Relaxed structures: YCo5

The amount of Ni in YCo5 was varied, by putting it in place of one Co atom (6-fold site) in cells of 36, 18 and 12 atoms. In each cell the atoms and the lattice relaxed.

YCo5 (P6/mmm), spin-polarized, relaxed in r2SCAN (GPAW):
{"group": "P6/mmm", "cell": {"a": 4.953, "c": 3.913}, "sites": [["Co", "2c", "1/3", "2/3", 0], ["Co", "3g", 0, 0.5, 0.5], ["Y", "1a", 0, 0, 0]]}

Ni substituting for Co (6-fold site) in YCo5 (P6/mmm), 3.33% Ni, spin-polarized, relaxed in PBEsol (VASP):
{"group": "P-62m", "cell": {"a": 8.362, "c": 7.786}, "sites": [["Co", "1b", 0, 0, 0.5], ["Co", "2c", "1/3", "2/3", 0], ["Co", "2d", "1/3", "2/3", 0.5], ["Co", "3f", 0, 0.3411, 0], ["Co", "3g", 0, 0.3336, 0.5], ["Co", "6i", 0, 0.1671, 0.2503], ["Co", "12l", 0.1667, 0.5005, 0.2501], ["Ni", "1a", 0, 0, 0], ["Y", "3f", 0, 0.6718, 0], ["Y", "3g", 0, 0.6671, 0.5]]}

Ni substituting for Co (6-fold site) in YCo5 (P6/mmm), 6.67% Ni, spin-polarized, relaxed in PBEsol (VASP):
{"group": "R32", "cell": {"a": 8.362, "c": 11.684}, "sites": [["Co", "6c", 0, 0, 0.1664], ["Co", "9d", 0, 0.1661, 0], ["Co", "9e", 0, 0.3406, 0.5], ["Co", "18f", 0.0003, 0.1669, 0.6666], ["Ni", "3b", 0, 0, 0.5], ["Y", "9e", 0, 0.6715, 0.5]]}

Ni substituting for Co (6-fold site) in YCo5 (P6/mmm), 10% Ni, spin-polarized, relaxed in PBEsol (VASP):
12
Lattice="2.4109 4.1758 0 2.4109 -4.1758 0 0 0 -7.7941" pbc="T T T"
Co 1.207 -2.087 -5.843
Co 3.615 -2.087 -5.843
Co 2.411 -0.002 -5.843
Co 2.411 -1.392 -3.897
Y 0 0 -3.897
Co 2.411 1.392 -3.897
Co 1.207 -2.087 -1.951
Co 3.615 -2.087 -1.951
Co 2.411 -0.002 -1.951
Ni 2.411 -1.392 0
Y 0 0 0
Co 2.411 1.392 0

Ni substituting for Co (6-fold site) in YCo5 (P6/mmm), 10% Ni, spin-polarized, relaxed in r2SCAN (GPAW):
12
Lattice="2.4668 4.2727 0 2.4668 -4.2727 0 0 0 -7.8567" pbc="T T T"
Co 1.236 -2.135 -5.89
Co 3.698 -2.135 -5.89
Co 2.467 -0.003 -5.89
Co 2.467 -1.424 -3.928
Y 0 0 -3.928
Co 2.467 1.424 -3.928
Co 1.236 -2.135 -1.966
Co 3.698 -2.135 -1.966
Co 2.467 -0.003 -1.966
Ni 2.467 -1.424 0
Y 0 0 0
Co 2.467 1.424 0
